Relaxed structures: NiAl3

A uniaxial stress strained NiAl3 along [0001]. Positive strain is tensile. Indices refer to the conventional cell of the ordered crystal (R-3m). On the cubic axes of the simpler crystal in which Al and Ni aren't told apart, [0001] is of the type <111>. The atoms and the rest of the lattice relaxed, so that the only stress is the imposed one.

NiAl3 (R-3m), -0.75% uniaxial strain along [0001], relaxed in PBE (VASP):
{"group": "R-3m", "cell": {"a": 2.871, "c": 24.453}, "sites": [["Al", "3a", 0, 0, 0], ["Al", "6c", 0, 0, 0.2411], ["Ni", "3b", 0, 0, 0.5]]}

NiAl3 (R-3m), +0.75% uniaxial strain along [0001], relaxed in PBE (VASP):
{"group": "R-3m", "cell": {"a": 2.855, "c": 24.822}, "sites": [["Al", "3a", 0, 0, 0], ["Al", "6c", 0, 0, 0.2409], ["Ni", "3b", 0, 0, 0.5]]}

NiAl3 (R-3m), +1.5% uniaxial strain along [0001], relaxed in PBE (VASP):
{"group": "R-3m", "cell": {"a": 2.847, "c": 25.007}, "sites": [["Al", "3a", 0, 0, 0], ["Al", "6c", 0, 0, 0.2409], ["Ni", "3b", 0, 0, 0.5]]}

NiAl3 (R-3m), +1.5% uniaxial strain along [0001], relaxed in r2SCAN (VASP):
{"group": "R-3m", "cell": {"a": 2.802, "c": 24.93}, "sites": [["Al", "3a", 0, 0, 0], ["Al", "6c", 0, 0, 0.2408], ["Ni", "3b", 0, 0, 0.5]]}

NiAl3 (R-3m), +1.5% uniaxial strain along [0001], other dimensions held, relaxed in PBE (VASP):
{"group": "R-3m", "cell": {"a": 2.863, "c": 25.007}, "sites": [["Al", "3a", 0, 0, 0], ["Al", "6c", 0, 0, 0.2408], ["Ni", "3b", 0, 0, 0.5]]}
